Trigonal HfTi3Se8 from first principles

HfTi3Se8 was built from HfTi3Te8 (R-3m) by replacing Te by Se.

r2SCAN+D3(BJ): meta-GGA DFT (VASP), gave the structure
rev-vdW-DF2: plane-wave DFT (Quantum ESPRESSO), relaxed for itself
OFR2: meta-GGA DFT (VASP), at the r2SCAN+D3(BJ) geometry

Computing times, on virtual CPUs of a shared Intel Xeon server
Method | k-points | One run
r2SCAN+D3(BJ) (VASP) | 5×5×5 | not given
r2SCAN+D3(BJ) (GPAW) | 5×5×5 | 12 min on 8 CPUs
rev-vdW-DF2 (Quantum ESPRESSO) | 5×5×5 | not given
OFR2 (VASP) | 5×5×5 | not given
One run is the wall time to compute the 12-atom cell from scratch, at fixed geometry with those k-points, plus any analysis of its bands, orbitals and charges, which differs between methods.

OFR2 is an orbital-free form of r2SCAN, made for metals, which takes the density's Laplacian in place of the kinetic energy density. The density of states is a broadened average over interpolated bands, and can be 20% or more from the value at the Fermi level itself.

The crystal is trigonal (R-3m). Its primitive cell in extended XYZ format, in Å:
12
Lattice="3.5912 2.0734 6.2521 -3.5912 2.0734 6.2521 0 -4.1468 6.2521" pbc="T T T"
Ti 0 2.073 6.252
Ti -1.796 -1.037 6.252
Ti 1.796 -1.037 6.252
Se 0 0 4.749
Se 0 0 14.008
Se 1.747 -1.008 10.963
Se -1.747 1.008 7.794
Se 0 2.017 10.963
Se 0 -2.017 7.794
Se -1.747 -1.008 10.963
Se 1.747 1.008 7.794
Hf 0 0 0

Property | Method and value
Formation energy (eV/atom) | r2SCAN+D3(BJ) gives −1.349, rev-vdW-DF2 gives −1.182
Volume per atom (Å³) | r2SCAN+D3(BJ) gives 23.28, rev-vdW-DF2 gives 23.29
Density of states within 0.4 eV of E_F (states/eV per atom) | r2SCAN+D3(BJ) gives 0.21, rev-vdW-DF2 gives 0.29, OFR2 gives 0.25

It has no band gap in r2SCAN+D3(BJ), and the states at the Fermi level are mainly Ti d and Se p.